Relaxed structures: Al6PN2As3

One point defect at a time was put into Al6PN2As3: N vacancy; P-on-N antisite; Al-on-As antisite. The perfect cell has 36 atoms. Its lattice was held, and the atoms relaxed.

A neutral N vacancy in Al6PN2As3 (P31m), 36-atom cell, relaxed in r2SCAN (VASP):
{"group": "R3", "cell": {"a": 10.978, "c": 18.095}, "sites": [["Al", "3a", 0, 0, 0.2376], ["Al", "3a", 0, 0, 0.5755], ["Al", "3a", 0, 0, 0.9379], ["Al", "9b", 0.002, 0.6677, 0.5516], ["Al", "9b", 0.0047, 0.3346, 0.2405], ["Al", "9b", 0.1871, 0.4352, 0.7068], ["Al", "9b", 0.2018, 0.072, 0.3754], ["Al", "9b", 0.2036, 0.0825, 0.7133], ["As", "9b", 0.2053, 0.0925, 0.8513], ["As", "9b", 0.2144, 0.1005, 0.5094], ["As", "9b", 0.2155, 0.4486, 0.8422], ["N", "3a", 0, 0, 0.3436], ["N", "3a", 0, 0, 0.681], ["N", "9b", 0.0141, 0.3351, 0.3463], ["P", "9b", 0.0014, 0.6644, 0.0146]]}

A neutral N vacancy in Al6PN2As3 (P31m), 36-atom cell, relaxed in PBE (VASP):
{"group": "R3", "cell": {"a": 11.065, "c": 18.249}, "sites": [["Al", "3a", 0, 0, 0.2375], ["Al", "3a", 0, 0, 0.576], ["Al", "3a", 0, 0, 0.9413], ["Al", "9b", 0.0027, 0.6678, 0.552], ["Al", "9b", 0.0056, 0.3345, 0.2407], ["Al", "9b", 0.1867, 0.4355, 0.7058], ["Al", "9b", 0.2014, 0.0716, 0.3746], ["Al", "9b", 0.2034, 0.0823, 0.713], ["As", "9b", 0.2036, 0.0908, 0.8519], ["As", "9b", 0.2138, 0.1008, 0.509], ["As", "9b", 0.2154, 0.4484, 0.8417], ["N", "3a", 0, 0, 0.3434], ["N", "3a", 0, 0, 0.6814], ["N", "9b", 0.0147, 0.3349, 0.3463], ["P", "9b", 0.0014, 0.6644, 0.015]]}

A neutral P-on-N antisite in Al6PN2As3 (P31m), 36-atom cell, relaxed in r2SCAN (VASP):
{"group": "R3", "cell": {"a": 10.978, "c": 18.095}, "sites": [["Al", "3a", 0, 0, 0.2417], ["Al", "3a", 0, 0, 0.5728], ["Al", "3a", 0, 0, 0.8929], ["Al", "9b", 0.0002, 0.6615, 0.2203], ["Al", "9b", 0.0003, 0.3351, 0.2428], ["Al", "9b", 0.1844, 0.4287, 0.7179], ["Al", "9b", 0.204, 0.075, 0.3768], ["Al", "9b", 0.2055, 0.0832, 0.7075], ["As", "9b", 0.2112, 0.4446, 0.5069], ["As", "9b", 0.2155, 0.4483, 0.1778], ["As", "9b", 0.2166, 0.446, 0.8508], ["N", "3a", 0, 0, 0.3472], ["N", "3a", 0, 0, 0.6784], ["N", "9b", 0.0097, 0.3358, 0.3476], ["P", "3a", 0, 0, 0.0189], ["P", "9b", 0.0028, 0.667, 0.3488]]}

A neutral P-on-N antisite in Al6PN2As3 (P31m), 36-atom cell, relaxed in PBE (VASP):
{"group": "R3", "cell": {"a": 11.065, "c": 18.249}, "sites": [["Al", "3a", 0, 0, 0.2419], ["Al", "3a", 0, 0, 0.573], ["Al", "3a", 0, 0, 0.8937], ["Al", "9b", 0.0001, 0.6607, 0.2207], ["Al", "9b", 0.0003, 0.3351, 0.2432], ["Al", "9b", 0.184, 0.4283, 0.7177], ["Al", "9b", 0.2038, 0.0748, 0.3762], ["Al", "9b", 0.2052, 0.0831, 0.7069], ["As", "9b", 0.2107, 0.4449, 0.5067], ["As", "9b", 0.2153, 0.4482, 0.1776], ["As", "9b", 0.2167, 0.4458, 0.8508], ["N", "3a", 0, 0, 0.3473], ["N", "3a", 0, 0, 0.6784], ["N", "9b", 0.0099, 0.3357, 0.3478], ["P", "3a", 0, 0, 0.0195], ["P", "9b", 0.0027, 0.6669, 0.3491]]}

A neutral Al-on-As antisite in Al6PN2As3 (P31m), 36-atom cell, relaxed in r2SCAN (VASP):
36
Lattice="0 -6.3382 -6.0316 5.489 -3.1691 6.0316 -5.489 -3.1691 6.0316" pbc="T T T"
P -1.851 -7.407 -3.738
N 1.81 -7.416 -3.66
N -0.028 -4.231 -3.66
Al -3.516 -8.368 -1.133
As 0.229 -8.42 -0.753
As 3.726 -8.428 -0.796
As -1.688 -5.099 -0.753
As 0.054 -2.066 -0.796
As 1.836 -5.278 -0.74
Al -1.688 -7.313 0.056
Al 1.976 -7.352 0.394
Al 0.11 -4.12 0.394
N -0.11 -10.542 2.158
N -3.696 -4.331 2.158
P 3.682 -4.213 2.248
N 1.859 -7.402 2.292
N 0.009 -4.197 2.292
P -1.794 -7.374 2.385
Al 0.289 -8.65 2.779
Al 1.549 -5.444 2.792
Al -1.858 -4.932 2.779
Al -3.942 -8.614 2.861
Al 3.657 -8.147 2.859
Al 0.262 -2.267 2.859
As 0.178 -8.829 5.24
As 1.559 -5.438 5.248
As -2.068 -4.939 5.24
Al -1.699 -7.319 5.923
Al 3.511 -4.311 5.982
Al 1.832 -7.541 6.308
Al -0.126 -4.15 6.308
Al 0.094 -10.928 6.555
Al -3.928 -3.962 6.555
Al 1.362 -5.552 8.607
Al 0.266 -8.636 8.822
Al -1.857 -4.959 8.822

A neutral Al-on-As antisite in Al6PN2As3 (P31m), 36-atom cell, relaxed in PBE (VASP):
36
Lattice="0 -6.3883 -6.083 5.5324 -3.1941 6.083 -5.5324 -3.1941 6.083" pbc="T T T"
P -1.87 -7.468 -3.758
N 1.825 -7.469 -3.688
N -0.024 -4.268 -3.688
Al -3.522 -8.422 -1.171
As 0.238 -8.474 -0.758
As 3.761 -8.507 -0.806
As -1.687 -5.139 -0.758
As 0.046 -2.072 -0.806
As 1.866 -5.311 -0.733
Al -1.703 -7.371 0.076
Al 2.009 -7.407 0.409
Al 0.123 -4.139 0.409
N -0.12 -10.625 2.174
N -3.729 -4.374 2.174
N 1.879 -7.462 2.318
N 0.01 -4.224 2.318
P 3.715 -4.243 2.265
P -1.81 -7.433 2.422
Al 0.296 -8.721 2.795
Al 1.564 -5.485 2.807
Al -1.872 -4.965 2.795
Al -3.975 -8.683 2.9
Al 3.691 -8.215 2.876
Al 0.263 -2.279 2.876
As 0.18 -8.927 5.28
As 1.545 -5.496 5.292
As -2.109 -4.963 5.28
Al -1.684 -7.361 5.968
Al 3.516 -4.358 6.042
Al 1.845 -7.619 6.36
Al -0.143 -4.176 6.36
Al 0.111 -11.043 6.616
Al -3.976 -3.965 6.616
Al 1.35 -5.609 8.663
Al 0.267 -8.71 8.886
Al -1.877 -4.996 8.886
